Relaxed structures: Ni3Al

Films of Ni3Al were cut with (001) or (100) faces. Each has the bulk's composition, and bare surfaces. Indices refer to the conventional cell of the ordered crystal (Pmmn). On the hexagonal axes of the simpler crystal in which Al and Ni aren't told apart, (001) is of the type {10-10} and (100) is of the type {0001}. The in-plane lattice was held at the bulk's, and all atoms relaxed.

The (001) surface of Ni3Al (Pmmn), 8.6 Å film, relaxed in r2SCAN:
16
Lattice="4.0438 0 0 0 5.0787 0 0 0 20.0852" pbc="T T F"
Al 2.022 0 6.595
Ni 2.022 2.539 6.709
Ni 0 1.302 7.121
Ni 0 3.777 7.121
Ni 2.022 1.264 8.699
Ni 2.022 3.815 8.699
Ni 0 0 9.214
Al 0 2.539 9.276
Al 2.022 0 10.809
Ni 2.022 2.539 10.871
Ni 0 1.275 11.386
Ni 0 3.803 11.386
Ni 2.022 1.238 12.965
Ni 2.022 3.841 12.965
Ni 0 0 13.376
Al 0 2.539 13.49

The (001) surface of Ni3Al (Pmmn), 8.6 Å film, relaxed in PBEsol:
16
Lattice="4.0395 0 0 0 5.0626 0 0 0 20.0852" pbc="T T F"
Al 2.02 0 6.579
Ni 2.02 2.531 6.702
Ni 0 1.295 7.126
Ni 0 3.767 7.126
Ni 2.02 1.259 8.689
Ni 2.02 3.804 8.689
Ni 0 0 9.22
Al 0 2.531 9.283
Al 2.02 0 10.802
Ni 2.02 2.531 10.865
Ni 0 1.273 11.396
Ni 0 3.79 11.396
Ni 2.02 1.236 12.959
Ni 2.02 3.827 12.959
Ni 0 0 13.383
Al 0 2.531 13.506
